Crystal record: Cu3Co2Ni3 (P-4m2)

Cu3Co2Ni3 was modelled from Fe3Co2Ni3 (Pmm2; itself made from Fe by substitution) by replacing Fe by Cu.

The geometry is from PBEsol (GPAW, 650 eV cutoff) under symmetry constraints. Values from the machine-learned potential PET-OMat-S follow a separate relaxation.

Computing times, on virtual CPUs of a shared server
Method | k-points | One run
PBEsol (GPAW) | 11×11×5 | 6.7 min on 8 CPUs
PET-OMat-S | n/a | under 1 s on 1 CPU
One run is the wall time to compute the 8-atom cell from scratch, at fixed geometry with those k-points, plus any analysis of its bands, orbitals and charges, which differs between methods.

The density of states is a broadened average over interpolated bands, and can be 20% or more from the value at the Fermi level itself. The spins were started parallel, and another order may lie lower.

Formation energy (eV/atom): PBEsol gives 0.095, PET-OMat-S gives 0.087
Spin moment per atom (μB): PBEsol gives 0.62
Volume per atom (Å³): PBEsol gives 10.79, PET-OMat-S gives 11.16
Bulk modulus (GPa): PET-OMat-S gives 179
Density of states at E_F (states/eV per atom): PBEsol gives 1.20

It has no band gap in PBEsol, and the states at the Fermi level are mainly Co d and Ni d.

At 0 K, PET-OMat-S finds no imaginary vibration in a supercell of 32 atoms. In PBEsol it is unstable against its elements.

The crystal is tetragonal (P-4m2). Its primitive cell in POSCAR format:
Cu3Co2Ni3
1.0
3.5113 0 0
0 3.5113 0
0 0 6.9997
Cu Co Ni
3 2 3
Direct
0 0 0.0012
0.5 0 0.75
0.5 0.5 0.4988
0.5 0.5 0.005
0 0 0.495
0 0.5 0.75
0.5 0 0.25
0 0.5 0.25